Relaxed structures: Ti2SbTe2

Sheets with different numbers of (0001) layers were taken from layered Ti2SbTe2, stacked as in the bulk. Indices refer to the conventional cell of the ordered crystal (R-3m). Each sheet stands free in vacuum, and its atoms and in-plane lattice relaxed.

A sheet of Ti2SbTe2 (R-3m), 1 layer, relaxed in r2SCAN+D3(BJ):
5
Lattice="3.8361 0 0 -1.918 3.3221 0 0 0 19.6904" pbc="T T F"
Te 0 2.215 6.527
Ti 1.918 1.107 8.195
Sb 0 0 9.845
Ti 0 2.215 11.496
Te 1.918 1.107 13.164

A sheet of Ti2SbTe2 (R-3m), 1 layer, relaxed in rVV10:
5
Lattice="3.888 0 0 -1.944 3.3671 0 0 0 19.6904" pbc="T T F"
Te 0 2.245 6.477
Ti 1.944 1.122 8.167
Sb 0 0 9.845
Ti 0 2.245 11.524
Te 1.944 1.122 13.213

A sheet of Ti2SbTe2 (R-3m), 2 layers, relaxed in r2SCAN+D3(BJ):
10
Lattice="3.8368 0 0 -1.9184 3.3227 0 0 0 29.5461" pbc="T T F"
Te 0 2.215 6.554
Ti 1.918 1.108 8.224
Sb 0 0 9.872
Ti 0 2.215 11.521
Te 1.918 1.108 13.177
Te 0 0 16.369
Ti 0 2.215 18.025
Sb 1.918 1.108 19.674
Ti 0 0 21.322
Te 0 2.215 22.992

A sheet of Ti2SbTe2 (R-3m), 2 layers, relaxed in rVV10:
10
Lattice="3.8934 0 0 -1.9467 3.3718 0 0 0 29.5461" pbc="T T F"
Te 0 2.248 6.461
Ti 1.947 1.124 8.151
Sb 0 0 9.826
Ti 0 2.248 11.502
Te 1.947 1.124 13.181
Te 0 0 16.365
Ti 0 2.248 18.044
Sb 1.947 1.124 19.72
Ti 0 0 21.395
Te 0 2.248 23.085

A sheet of Ti2SbTe2 (R-3m), 3 layers, relaxed in r2SCAN+D3(BJ):
15
Lattice="3.8359 0 0 -1.918 3.322 0 0 0 39.4018" pbc="T T F"
Te 0 2.215 6.559
Ti 1.918 1.107 8.23
Sb 0 0 9.879
Ti 0 2.215 11.528
Te 1.918 1.107 13.185
Te 0 0 16.395
Ti 0 2.215 18.053
Sb 1.918 1.107 19.701
Ti 0 0 21.349
Te 0 2.215 23.007
Te 1.918 1.107 26.217
Ti 0 0 27.874
Sb 0 2.215 29.523
Ti 1.918 1.107 31.172
Te 0 0 32.843

A sheet of Ti2SbTe2 (R-3m), 3 layers, relaxed in rVV10:
15
Lattice="3.8969 0 0 -1.9484 3.3748 0 0 0 39.4018" pbc="T T F"
Te 0 2.25 6.462
Ti 1.948 1.125 8.151
Sb 0 0 9.823
Ti 0 2.25 11.497
Te 1.948 1.125 13.175
Te 0 0 16.35
Ti 0 2.25 18.029
Sb 1.948 1.125 19.701
Ti 0 0 21.373
Te 0 2.25 23.051
Te 1.948 1.125 26.227
Ti 0 0 27.905
Sb 0 2.25 29.579
Ti 1.948 1.125 31.251
Te 0 0 32.94
